YInSc4AlN7 (Imm2)

YInSc4AlN7 was modelled from Y2Sc4AlN7 (Imm2; itself made from ScN by substitution) by replacing 50% of the Y by In in an ordered pattern.

The geometry is from PBE (VASP, 520 eV cutoff) under symmetry constraints. Single-point runs followed with SCAN (VASP). Values from the machine-learned potential PET-OMat-S follow a separate relaxation.

Computing times, on virtual CPUs of a shared server
Method | k-points | One run
PBE (VASP) | 7×7×7 | 3.7 min on 4 CPUs
SCAN (VASP) | 7×7×7 | 6.5 min on 6 CPUs
PET-OMat-S | n/a | under 1 s on 1 CPU
One run is the wall time to compute the 14-atom cell from scratch, at fixed geometry with those k-points, plus any analysis of its bands, orbitals and charges, which differs between methods.

A machine-learned potential finds that this structure, once disturbed, distorts and gains at least 5 meV per atom.

The crystal is orthorhombic (Imm2). Its primitive cell in POSCAR format:
YInSc4AlN7
1.0
3.217 0 0
0 4.6085 0
-1.6085 -2.3043 11.2195
N Al Sc In Y
7 1 4 1 1
Direct
0.0065 0.5065 0.013
0.5657 0.0657 0.1314
0.1437 0.6437 0.2874
0.7074 0.2074 0.4148
0.2859 0.7859 0.5719
0.8566 0.3566 0.7132
0.4331 0.9331 0.8663
0.0034 0.0034 0.0068
0.5718 0.5718 0.1436
0.1405 0.1405 0.281
0.7126 0.7126 0.4252
0.8569 0.8569 0.7139
0.2839 0.2839 0.5679
0.4319 0.4319 0.8638

Property | Method and value
Band gap (eV) | PBE gives 0.69, SCAN gives 1.09
Formation energy (eV/atom) | PBE gives −1.350, PET-OMat-S gives −1.409
Volume per atom (Å³) | PBE gives 11.88, PET-OMat-S gives 11.87
Harmonic-mean electron mass (m_e) | PBE gives 0.314
Harmonic-mean hole mass (m_e) | PBE gives 0.43

In PBE the gap is indirect; the valence edge is mainly N p; the conduction edge is mainly Sc d.

At 0 K, PET-OMat-S finds it unstable, with imaginary vibration at the zone centre (down to 205i cm⁻¹).